Relaxed structures: LaAlO3

Shear strain was applied to LaAlO3 between [0001] and [11-20]. The strain is the decrease of the right angle between them, in hundredths of a radian. Only the atoms relaxed in the strained cells.

LaAlO3 (R-3c), relaxed in r2SCAN (VASP):
{"group": "R-3c", "cell": {"a": 5.364, "c": 13.098}, "sites": [["Al", "6b", 0, 0, 0], ["La", "6a", 0, 0, 0.25], ["O", "18e", 0, 0.47, 0.25]]}

LaAlO3 (R-3c), relaxed in SCAN (VASP):
{"group": "R-3c", "cell": {"a": 5.357, "c": 13.085}, "sites": [["Al", "6b", 0, 0, 0], ["La", "6a", 0, 0, 0.25], ["O", "18e", 0, 0.4675, 0.25]]}

LaAlO3 (R-3c), +1.5% shear strain between [0001] and [11-20], relaxed in r2SCAN (VASP) (doubtful: two programs disagree under PBEsol):
{"group": "P-1", "cell": {"a": 5.32, "b": 5.353, "c": 5.364, "alpha": 119.66, "beta": 90.35, "gamma": 119.66}, "sites": [["Al", "1a", 0, 0, 0], ["Al", "1f", 0.5, 0, 0.5], ["La", "2i", 0.2501, 0.5001, 0.7495], ["O", "2i", 0.2164, 0.973, 0.2566], ["O", "2i", 0.2532, 0.5, 0.2747], ["O", "2i", 0.2807, 0.021, 0.7808]]}

LaAlO3 (R-3c), +1.5% shear strain between [0001] and [11-20], relaxed in PBEsol (Quantum ESPRESSO) (doubtful: two programs disagree under PBEsol):
{"group": "P-1", "cell": {"a": 5.308, "b": 5.341, "c": 5.359, "alpha": 119.71, "beta": 90.35, "gamma": 119.57}, "sites": [["Al", "1a", 0, 0, 0], ["Al", "1f", 0.5, 0, 0.5], ["La", "2i", 0.2504, 0.5003, 0.7491], ["O", "2i", 0.2089, 0.9686, 0.2598], ["O", "2i", 0.2548, 0.5, 0.278], ["O", "2i", 0.2869, 0.0225, 0.7869]]}

LaAlO3 (R-3c), +3% shear strain between [0001] and [11-20], relaxed in r2SCAN (VASP):
{"group": "P-1", "cell": {"a": 5.287, "b": 5.353, "c": 5.364, "alpha": 119.26, "beta": 90.71, "gamma": 119.46}, "sites": [["Al", "1a", 0, 0, 0], ["Al", "1f", 0.5, 0, 0.5], ["La", "2i", 0.2503, 0.4997, 0.75], ["O", "2i", 0.2391, 0.4999, 0.2299], ["O", "2i", 0.2422, 0.0306, 0.2885], ["O", "2i", 0.2689, 0.9915, 0.769]]}

LaAlO3 (R-3c), +4.5% shear strain between [0001] and [11-20], relaxed in r2SCAN (VASP):
{"group": "P-1", "cell": {"a": 5.255, "b": 5.354, "c": 5.364, "alpha": 118.85, "beta": 91.06, "gamma": 119.26}, "sites": [["Al", "1a", 0, 0, 0], ["Al", "1f", 0.5, 0, 0.5], ["La", "2i", 0.2503, 0.499, 0.7493], ["O", "2i", 0.2379, 0.0273, 0.2894], ["O", "2i", 0.24, 0.4999, 0.2325], ["O", "2i", 0.2723, 0.9933, 0.7723]]}

LaAlO3 (R-3c), +4.5% shear strain between [0001] and [11-20], relaxed in PBEsol (VASP):
{"group": "P-1", "cell": {"a": 5.237, "b": 5.336, "c": 5.353, "alpha": 118.9, "beta": 91.06, "gamma": 119.17}, "sites": [["Al", "1a", 0, 0, 0], ["Al", "1f", 0.5, 0, 0.5], ["La", "2i", 0.2502, 0.4992, 0.7502], ["O", "2i", 0.2343, 0.0302, 0.2959], ["O", "2i", 0.2388, 0.4999, 0.23], ["O", "2i", 0.277, 0.9926, 0.777]]}

LaAlO3 (R-3c), +4.5% shear strain between [0001] and [11-20], relaxed in SCAN (VASP):
{"group": "P-1", "cell": {"a": 5.249, "b": 5.348, "c": 5.358, "alpha": 118.85, "beta": 91.06, "gamma": 119.27}, "sites": [["Al", "1a", 0, 0, 0], ["Al", "1f", 0.5, 0, 0.5], ["La", "2i", 0.2504, 0.4993, 0.7497], ["O", "2i", 0.238, 0.4999, 0.2296], ["O", "2i", 0.2401, 0.0319, 0.2919], ["O", "2i", 0.2722, 0.9927, 0.7723]]}
